Relaxed structures: TaVO5

Biaxial strain was applied to TaVO5 in the (001) plane. Positive strain is tensile. Indices refer to the conventional cell of the ordered crystal (C2/m). The atoms and the rest of the lattice relaxed, so that the only stress is the imposed one.

TaVO5 (C2/m), -1% biaxial strain in the (001) plane, relaxed in PBE (VASP):
{"group": "C2/m", "cell": {"a": 8.069, "b": 6.472, "c": 8.833, "beta": 98.13}, "sites": [["O", "2a", 0, 0, 0], ["O", "2d", 0, 0.5, 0.5], ["O", "4i", 0.1866, 0, 0.6179], ["O", "4i", 0.2039, 0.5, 0.1012], ["O", "8j", 0.0032, 0.2418, 0.7627], ["Ta", "4i", 0.0904, 0.5, 0.3105], ["V", "4i", 0.0909, 0, 0.8265]]}

TaVO5 (C2/m), +1% biaxial strain in the (001) plane, relaxed in PBE (VASP):
{"group": "C2/m", "cell": {"a": 8.231, "b": 6.602, "c": 8.586, "beta": 98.04}, "sites": [["O", "2a", 0, 0, 0], ["O", "2d", 0, 0.5, 0.5], ["O", "4i", 0.1939, 0, 0.6181], ["O", "4i", 0.2063, 0.5, 0.0951], ["O", "8j", 0.0071, 0.2429, 0.7633], ["Ta", "4i", 0.0866, 0.5, 0.3038], ["V", "4i", 0.0933, 0, 0.8232]]}

TaVO5 (C2/m), +2% biaxial strain in the (001) plane, relaxed in PBE (VASP):
{"group": "C2/m", "cell": {"a": 8.312, "b": 6.668, "c": 8.475, "beta": 98.02}, "sites": [["O", "2a", 0, 0, 0], ["O", "2d", 0, 0.5, 0.5], ["O", "4i", 0.1975, 0, 0.6182], ["O", "4i", 0.2076, 0.5, 0.0922], ["O", "8j", 0.0089, 0.2434, 0.7637], ["Ta", "4i", 0.0847, 0.5, 0.3007], ["V", "4i", 0.0944, 0, 0.8218]]}

TaVO5 (C2/m), +2% biaxial strain in the (001) plane, other dimensions held, relaxed in PBE (VASP):
{"group": "C2/m", "cell": {"a": 8.314, "b": 6.668, "c": 8.708, "beta": 98.24}, "sites": [["O", "2a", 0, 0, 0], ["O", "2d", 0, 0.5, 0.5], ["O", "4i", 0.1967, 0, 0.6181], ["O", "4i", 0.2106, 0.5, 0.0994], ["O", "8j", 0.0048, 0.2418, 0.7618], ["Ta", "4i", 0.0866, 0.5, 0.306], ["V", "4i", 0.0902, 0, 0.8234]]}
